Relaxed structures: Ta3NbO10

The amount of N in Ta3NbO10 was varied, by putting it in place of one O atom (site 8 of 10) in cells of 28 and 14 atoms. In each cell the atoms and the lattice relaxed.

Ta3NbO10 (Pm), relaxed in PBE (VASP):
{"group": "Pm", "cell": {"a": 3.927, "b": 3.863, "c": 13.095, "beta": 90.05}, "sites": [["Nb", "1b", 0.0524, 0.5, 0.6452], ["O", "1a", 0.0023, 0, 0.3153], ["O", "1a", 0.0027, 0, 0.685], ["O", "1a", 0.4869, 0, 0.8514], ["O", "1a", 0.4885, 0, 0.1485], ["O", "1a", 0.9905, 0, 0.9997], ["O", "1b", 0.0065, 0.5, 0.5006], ["O", "1b", 0.5092, 0.5, 0.353], ["O", "1b", 0.5101, 0.5, 0.6487], ["O", "1b", 0.9953, 0.5, 0.8154], ["O", "1b", 0.9955, 0.5, 0.1854], ["Ta", "1a", 0.9617, 0, 0.853], ["Ta", "1a", 0.9648, 0, 0.145], ["Ta", "1b", 0.0335, 0.5, 0.3538]]}

N substituting for O (site 8 of 10) in Ta3NbO10 (Pm), 5% N, spin-polarized, relaxed in PBE (VASP):
28
Lattice="-3.9196 3.8598 0.0008 3.9196 3.8598 -0.0008 0.0025 3.8598 -13.1846" pbc="T T T"
Ta -0.114 3.858 -11.284
Ta -0.114 7.722 -11.284
O -1.995 7.73 -11.23
O 1.924 7.709 -11.231
O -0.026 5.79 -10.778
O -0.006 9.649 -10.728
O 0.005 3.847 -9.054
O 0.005 7.732 -9.054
O -1.927 5.79 -8.464
Ta 0.074 5.79 -8.542
O 1.978 5.79 -8.475
Ta 0.08 9.649 -8.51
O -3.9 5.79 -6.586
N 0.053 5.79 -6.58
Nb 0.197 1.93 -4.684
O -1.902 5.79 -4.722
O 2.004 5.79 -4.706
Nb 0.188 5.79 -4.648
O 0.021 3.839 -4.12
O 0.021 7.74 -4.12
O 0.009 1.93 -2.439
O -0.044 5.79 -2.401
O 1.915 3.885 -1.951
O -2.005 3.834 -1.95
Ta -0.135 3.856 -1.926
Ta -0.135 7.723 -1.926
O -0.03 3.863 -0.003
O 3.89 3.857 -0.004

N substituting for O (site 8 of 10) in Ta3NbO10 (Pm), 10% N, spin-polarized, relaxed in PBE (VASP):
14
Lattice="0 -3.8588 0 -3.9123 0 -0.0018 -0.0062 0 -13.2573" pbc="T T T"
Ta -0.073 0 -11.358
O -1.982 0 -11.289
O -0.017 -1.929 -10.828
O -0.016 0 -9.119
Ta -0.023 -1.929 -8.578
O -1.968 -1.929 -8.483
N -3.886 -1.929 -6.621
O -1.896 -1.929 -4.785
Nb -3.748 -1.929 -4.695
O -3.882 0 -4.123
O -0.007 -1.929 -2.413
O -1.985 0 -1.957
Ta -0.104 0 -1.93
O -0.015 0 -0.002
